Relaxed structures: Mo2ReSnS8

In Mo2ReSnS8, one Mo atom in 4 was replaced by Fe or W. All runs used one cell of 24 atoms, in which the atoms and the lattice relaxed.

Mo2ReSnS8 (Imm2), relaxed in r2SCAN+rVV10:
{"group": "Imm2", "cell": {"a": 3.224, "b": 24.471, "c": 5.815}, "sites": [["Mo", "4d", 0, 0.2502, 0.6682], ["Re", "2b", 0, 0.5, 0.3354], ["S", "4d", 0, 0.0619, 0.6854], ["S", "4d", 0, 0.1878, 0.3371], ["S", "4d", 0, 0.312, 0.3359], ["S", "4d", 0, 0.4344, 0.6415], ["Sn", "2a", 0, 0, 0.3281]]}

Mo2ReSnS8 (Imm2), relaxed in rVV10:
{"group": "Imm2", "cell": {"a": 3.274, "b": 24.362, "c": 5.931}, "sites": [["Mo", "4d", 0, 0.2497, 0.3312], ["Re", "2a", 0, 0, 0.6644], ["S", "4d", 0, 0.0669, 0.3631], ["S", "4d", 0, 0.1871, 0.6635], ["S", "4d", 0, 0.3132, 0.6619], ["S", "4d", 0, 0.4369, 0.3128], ["Sn", "2b", 0, 0.5, 0.6707]]}

Fe substituting for Mo in Mo2ReSnS8 (Imm2), 1 in 4, relaxed in r2SCAN+rVV10:
24
Lattice="-6.4284 -0.0004 -0.0013 -3.2129 -0.0091 5.8624 1.6096 12.0782 2.9075" pbc="T T T"
Sn -4.819 0.008 1.009
Sn -1.606 0.018 1.008
Mo -3.208 6.028 1.856
Mo -0.004 6.028 1.857
S -6.426 1.607 2.126
S -3.215 1.613 2.126
Re -3.211 -0.004 3.899
S -6.543 4.624 3.905
S -3.095 4.624 3.906
S -6.543 7.439 3.903
S -3.095 7.439 3.904
S -8.034 1.5 4.786
S -4.823 1.507 4.778
Mo -4.819 6.032 4.853
Fe -1.605 6.033 5.005
S -4.82 10.479 5.007
S -1.601 10.487 5.014
S -4.819 4.498 6.747
S -8.033 4.537 6.765
S -8.033 7.506 6.777
S -4.818 7.547 6.759
Re -4.822 12.068 6.805
S -6.429 10.556 7.688
S -3.21 10.564 7.692

Fe substituting for Mo in Mo2ReSnS8 (Imm2), 1 in 4, relaxed in rVV10:
24
Lattice="-6.5353 -0.0008 0.0003 -3.2678 -0.013 5.9861 1.6364 11.9959 2.9604" pbc="T T T"
Sn -4.903 0.007 1.025
Sn -1.636 0.021 1.023
Mo -3.261 5.984 1.895
Mo -0.002 5.983 1.896
S -6.534 1.63 2.206
S -3.273 1.638 2.204
Re -3.265 -0.006 3.981
S -6.638 4.562 3.978
S -3.159 4.563 3.977
S -6.638 7.415 3.976
S -3.159 7.416 3.976
S -8.168 1.519 4.878
S -4.905 1.529 4.866
Mo -4.899 5.989 4.951
Fe -1.631 5.99 5.081
S -4.904 10.371 5.134
S -1.629 10.382 5.141
S -4.899 4.436 6.889
S -8.167 4.482 6.891
S -8.168 7.464 6.907
S -4.899 7.513 6.905
Re -4.904 11.982 6.94
S -6.537 10.447 7.831
S -3.263 10.458 7.836

W substituting for Mo in Mo2ReSnS8 (Imm2), 1 in 4, relaxed in r2SCAN+rVV10:
24
Lattice="-6.447 -0.0002 -0.0006 -3.223 0.0017 5.8104 1.612 12.2547 2.9091" pbc="T T T"
Sn -1.611 0 1
Mo -3.217 6.124 1.925
Mo -0.006 6.124 1.925
S -6.446 1.607 2.08
S -3.224 1.607 2.08
Re -6.447 0.001 3.861
Re -3.225 0.002 3.861
S -6.451 4.61 3.865
S -3.218 4.61 3.865
S -6.452 7.651 3.857
S -3.218 7.651 3.858
Sn -3.223 12.253 3.907
S -8.059 1.515 4.732
S -4.836 1.515 4.733
Mo -4.835 6.133 4.844
W -1.611 6.133 4.836
S -4.835 10.647 4.992
S -1.612 10.647 4.992
S -8.058 4.607 6.749
S -4.834 4.603 6.761
S -8.058 7.647 6.755
S -4.834 7.651 6.767
S -6.447 10.742 7.641
S -3.224 10.742 7.643

W substituting for Mo in Mo2ReSnS8 (Imm2), 1 in 4, relaxed in rVV10:
24
Lattice="-6.5492 0.001 0.0002 -3.2748 0.0003 5.9253 1.6348 12.1934 2.9619" pbc="T T T"
Sn -4.913 0.001 1.01
Sn -1.639 0.002 1.011
Mo -3.268 6.092 1.957
Mo -0.007 6.091 1.957
S -6.549 1.632 2.151
S -3.276 1.632 2.151
S -6.555 4.566 3.937
S -3.27 4.566 3.937
S -6.555 7.637 3.928
S -3.27 7.637 3.928
S -8.187 1.537 4.814
S -4.913 1.537 4.815
Mo -4.912 6.104 4.936
W -1.638 6.103 4.927
S -4.916 10.563 5.109
S -1.641 10.563 5.109
S -8.187 4.559 6.875
S -4.913 4.555 6.887
S -8.187 7.63 6.884
S -4.912 7.633 6.896
Re -4.914 12.193 6.899
Re -1.641 12.192 6.899
S -6.552 10.656 7.776
S -3.278 10.655 7.778
